Crystal record: Sc3Ga3WO12 (R3)

Sc3Ga3WO12 was built from In3Ga3WO12 (R3; itself made from In6WO12 by substitution) by replacing In by Sc.

How was it computed?
PBEsol: plane-wave DFT (Quantum ESPRESSO), gave the structure
mBJ: DFT with a model potential (VASP), at the PBEsol geometry
PET-MAD-S 1.6+D3(BJ): machine-learned potential, relaxed for itself

Computing times, on virtual CPUs of a shared server
Method | k-points | One run
PBEsol (Quantum ESPRESSO) | 4×4×4 | 2.8 min on 8 CPUs
mBJ (VASP) | 4×4×4 | not given
PET-MAD-S 1.6+D3(BJ) | n/a | under 1 s on 1 CPU
One run is the wall time to compute the 19-atom cell from scratch, at fixed geometry with those k-points, plus any analysis of its bands, orbitals and charges, which differs between methods.

Spin-orbit coupling is left out of the properties listed below, though the crystal holds W.

Where are the atoms?
data_Sc3Ga3WO12
_symmetry_space_group_name_H-M 'R3'
_symmetry_Int_Tables_number 146
_cell_length_a 9.134
_cell_length_b 9.134
_cell_length_c 8.488
_cell_angle_alpha 90
_cell_angle_beta 90
_cell_angle_gamma 120
loop_
_atom_site_label
_atom_site_fract_x
_atom_site_fract_y
_atom_site_fract_z
O1 0.1246 0.4311 0.2701
O2 0.1942 0.2021 0.3951
O3 0.1936 0.0481 0.1263
O4 0.4913 0.3252 0.2056
Ga1 0.1236 0.4435 0.0229
Sc1 0.071 0.6213 0.3116
W1 0 0 0.0054

Sc has 7 O at 2.05 to 2.42 Å; Ga has 5 O at 1.90 to 2.10 Å; W has 6 O at 1.90 to 1.93 Å.

What does the calculation predict?
Property | Method and value
Band gap (eV) | PBEsol gives 3.30, mBJ gives 4.24
Formation energy (eV/atom) | PBEsol gives −2.628
Volume per atom (Å³) | PBEsol gives 10.76, PET-MAD-S 1.6+D3(BJ) gives 10.76
Bulk modulus (GPa) | PET-MAD-S 1.6+D3(BJ) gives 164

In PBEsol the gap is indirect; the valence edge is mainly O p.

What is known of its stability?
At 0 K, PET-MAD-S 1.6+D3(BJ) finds no imaginary vibration at the zone centre.